Relaxed structures: ZrTiPd2Si4

One point defect at a time was put into ZrTiPd2Si4: Si vacancy (site 2 of 4); Zr-on-Pd antisite (7-fold site); Pd interstitial. The perfect cell has 32 atoms. Its lattice was held, and the atoms relaxed.

ZrTiPd2Si4 (Pm), relaxed in PBEsol (VASP):
{"group": "Pm", "cell": {"a": 4.842, "b": 3.736, "c": 6.727, "beta": 90.3}, "sites": [["Pd", "1a", 0.6243, 0, 0.6793], ["Pd", "1a", 0.8708, 0, 0.1675], ["Si", "1a", 0.1411, 0, 0.5618], ["Si", "1a", 0.3531, 0, 0.0357], ["Si", "1b", 0.6609, 0.5, 0.9456], ["Si", "1b", 0.8468, 0.5, 0.461], ["Ti", "1b", 0.1425, 0.5, 0.826], ["Zr", "1b", 0.3605, 0.5, 0.3231]]}

A neutral Si vacancy (site 2 of 4) in ZrTiPd2Si4 (Pm), 32-atom cell, relaxed in PBEsol (VASP):
31
Lattice="-4.8243 0 6.7141 4.86 0 6.7389 -4.8422 7.473 -0.0124" pbc="T T T"
Ti -4.17 5.618 1.205
Pd -1.898 3.76 2.155
Si -4.305 3.818 3.051
Si -0.619 1.432 3.511
Si -5.461 6.041 3.499
Zr -2.994 1.86 4.504
Zr 1.765 1.837 4.617
Zr -3.077 5.636 4.605
Pd -5.378 3.717 5.519
Pd -0.536 3.756 5.531
Pd -0.545 0 5.631
Si -3.083 0 6.518
Si 1.729 0 6.539
Si -3.1 3.714 6.485
Si 1.742 3.759 6.497
Si -1.606 1.885 7.067
Si 3.225 1.897 7.104
Si -6.448 5.588 7.055
Si -1.617 5.576 7.092
Ti -4.152 1.855 7.932
Ti -4.158 5.516 7.943
Ti 0.684 1.957 7.956
Pd -1.748 0 8.802
Pd 2.872 0 8.79
Pd -1.88 3.713 8.882
Si 0.641 0 9.697
Si -4.287 3.655 9.778
Si -0.744 1.857 10.33
Si -5.586 5.616 10.318
Zr -2.976 5.613 11.231
Pd -0.517 0 12.307

A neutral Zr-on-Pd antisite (7-fold site) in ZrTiPd2Si4 (Pm), 32-atom cell, relaxed in PBEsol (VASP):
32
Lattice="-4.8243 0 6.7141 4.86 0 6.7389 -4.8422 7.473 -0.0124" pbc="T T T"
Ti -4.171 5.643 1.157
Pd -1.792 3.83 2.133
Si -4.114 3.754 2.92
Si 0.575 0 2.999
Si -0.75 1.92 3.578
Si -5.592 5.553 3.566
Zr -3.062 1.949 4.578
Zr 1.723 1.857 4.577
Zr -3.119 5.616 4.565
Pd -5.472 3.718 5.585
Pd -0.63 3.755 5.597
Pd -0.625 0 5.691
Si -3.12 0 6.417
Si 1.714 0 6.513
Si 1.689 3.71 6.516
Si -3.153 3.763 6.504
Si -1.609 1.907 6.973
Si -6.451 5.566 6.961
Si 3.215 1.867 7.074
Si -1.628 5.606 7.062
Ti -4.153 1.83 7.883
Ti -4.112 5.629 7.945
Ti 0.73 1.844 7.957
Zr -1.808 0 8.859
Pd 3.061 0 8.862
Pd -1.775 3.643 8.86
Si -4.096 3.719 9.646
Si 0.785 0 9.758
Si -0.655 1.903 10.417
Si -5.497 5.57 10.404
Zr -3.045 5.524 11.305
Pd -0.598 0 12.239

A neutral Pd interstitial in ZrTiPd2Si4 (Pm), 32-atom cell, relaxed in PBEsol (VASP) (doubtful: the cell, or its vacuum, may be too small for this result):
33
Lattice="-4.8243 0 6.7141 4.86 0 6.7389 -4.8422 7.473 -0.0124" pbc="T T T"
Si -1.785 2.142 0.783
Ti -3.33 5.723 1.528
Pd -2.106 3.73 2.757
Si -4.634 4.169 3.131
Si -1.059 1.552 3.315
Si -4.887 6.775 3.293
Si -2.562 7.369 3.322
Zr 1.464 1.895 4.745
Zr -3.357 2.047 4.682
Pd -5.889 3.606 5.155
Zr -3.276 5.536 5.166
Pd -0.888 3.315 5.282
Pd -0.836 0.278 5.43
Pd -0.127 5.818 5.842
Si -8.041 7.351 6.246
Si 1.564 4.125 6.282
Si -6.1 5.578 6.598
Si 1.301 0.257 6.866
Si -4.167 3.49 6.932
Si -1.93 2.125 7.046
Si -1.688 4.772 7.309
Ti 0.542 2.554 7.917
Pd -1.425 7.028 8.112
Pd -1.073 0.149 8.205
Ti -4.013 1.207 8.229
Ti -4.064 5.615 8.218
Pd -2.069 3.433 9.187
Si 1.312 0.43 9.28
Si -4.458 3.498 9.463
Si -0.839 1.668 10.137
Si -5.636 5.646 10.276
Zr -2.637 5.81 10.748
Pd -0.839 0.876 12.439
